Crystal record: BaCa2O3 (Immm)

This crystal was modelled from BaMg2O3 (Immm) by replacing Mg by Ca.

Method
We optimised the atoms and lattice with plane-wave HSE06 in VASP, keeping the symmetry. For comparison we relaxed it with r2SCAN (VASP) and the machine-learned potential MACE-MPA-0.

Computing times, on virtual CPUs of a shared Intel Xeon server
Method | k-points | One run
HSE06 (VASP) | 4×4×4 | 4.9 min on 12 CPUs
r2SCAN (VASP) | 8×8×8 | 5.5 min on 1 CPU
mBJ (VASP) | 8×8×8 | 6.8 min on 1 CPU
MS1 (VASP) | 8×8×8 | 3 min on 2 CPUs
DD-r2SCANH (VASP) | 4×4×4 | 5.2 min on 12 CPUs
MACE-MPA-0 | n/a | under 1 s on 1 CPU
One run is the wall time to compute the 6-atom cell from scratch, at fixed geometry with those k-points, plus any analysis of its bands, orbitals and charges, which differs between methods. One run of DD-r2SCANH (VASP) leaves out the run for its permittivity. Semilocal runs correct the energies, forces and stresses of HSE06 (VASP) for a coarse k-mesh, and a single run's time leaves them out.

A machine-learned potential finds that this structure, once disturbed, distorts and gains at least 22 meV per atom. The HSE06 k-mesh is coarse, which can put its gap about 0.05 eV off.

Structure
data_BaCa2O3
_symmetry_space_group_name_H-M 'Immm'
_symmetry_Int_Tables_number 71
_cell_length_a 3.645
_cell_length_b 4.66
_cell_length_c 11.957
_cell_angle_alpha 90
_cell_angle_beta 90
_cell_angle_gamma 90
loop_
_atom_site_label
_atom_site_fract_x
_atom_site_fract_y
_atom_site_fract_z
O1 0 0 0.5
O2 0.5 0 0.1924
Ca1 0 0 0.3125
Ba1 0 0 0

Ba has 8 O at 2.93 to 2.96 Å; Ca has 5 O at 2.24 to 2.33 Å.

Properties
Band gap (eV): HSE06 gives 4.16, r2SCAN gives 3.16
Formation energy (eV/atom): HSE06 gives −2.780, r2SCAN gives −2.985, MACE-MPA-0 gives −2.845
Volume per atom (Å³): HSE06 gives 16.92, r2SCAN gives 17.01, MACE-MPA-0 gives 17.48
Bulk modulus (GPa): MACE-MPA-0 gives 79
Harmonic-mean electron mass (m_e): r2SCAN gives 0.611
Harmonic-mean hole mass (m_e): r2SCAN gives 0.97

In HSE06 the gap is indirect; the valence edge is mainly O p; the conduction edge is mainly Ba d.

Stability
At 0 K, PBEsol in the program VASP finds it unstable, with imaginary vibration at the zone centre (down to 145i cm⁻¹).